Relaxed structures: YCu2Si

In YCu2Si, every Y atom was replaced by La, Er or Lu. Each began in the structure of YCu2Si, and the atoms and the lattice relaxed within its symmetry.

YCu2Si (Cmcm), relaxed in PBEsol (VASP):
{"group": "Cmcm", "cell": {"a": 3.993, "b": 9.916, "c": 6.401}, "sites": [["Cu", "8f", 0, 0.3649, 0.5584], ["Si", "4c", 0, 0.2109, 0.25], ["Y", "4c", 0, 0.0767, 0.75]]}

YCu2Si (Cmcm), relaxed in vdW-DF3-opt2 (Quantum ESPRESSO):
{"group": "Cmcm", "cell": {"a": 4.013, "b": 9.954, "c": 6.419}, "sites": [["Cu", "8f", 0, 0.3674, 0.5582], ["Si", "4c", 0, 0.2106, 0.25], ["Y", "4c", 0, 0.0773, 0.75]]}

LaCu2Si (Cmcm), relaxed in PBEsol (VASP):
{"group": "Cmcm", "cell": {"a": 3.987, "b": 10.929, "c": 6.544}, "sites": [["Cu", "8f", 0, 0.3335, 0.5615], ["La", "4c", 0, 0.06, 0.75], ["Si", "4c", 0, 0.2203, 0.25]]}

LaCu2Si (Cmcm), relaxed in vdW-DF3-opt2 (Quantum ESPRESSO):
{"group": "Cmcm", "cell": {"a": 4.018, "b": 10.961, "c": 6.563}, "sites": [["Cu", "8f", 0, 0.3371, 0.5616], ["La", "4c", 0, 0.0608, 0.75], ["Si", "4c", 0, 0.2201, 0.25]]}

LuCu2Si (Cmcm), relaxed in PBEsol (VASP):
{"group": "Cmcm", "cell": {"a": 3.922, "b": 9.704, "c": 6.377}, "sites": [["Cu", "8f", 0, 0.367, 0.5568], ["Lu", "4c", 0, 0.0754, 0.75], ["Si", "4c", 0, 0.2117, 0.25]]}

LuCu2Si (Cmcm), held on the lattice of YCu2Si, relaxed in r2SCAN (VASP):
{"group": "Cmcm", "cell": {"a": 3.985, "b": 10.06, "c": 6.49}, "sites": [["Cu", "8f", 0, 0.3641, 0.5581], ["Lu", "4c", 0, 0.0744, 0.75], ["Si", "4c", 0, 0.2121, 0.25]]}

LuCu2Si (Cmcm), held on the lattice of YCu2Si, relaxed in PBEsol (VASP):
{"group": "Cmcm", "cell": {"a": 3.993, "b": 9.916, "c": 6.402}, "sites": [["Cu", "8f", 0, 0.3667, 0.557], ["Lu", "4c", 0, 0.0764, 0.75], ["Si", "4c", 0, 0.2107, 0.25]]}
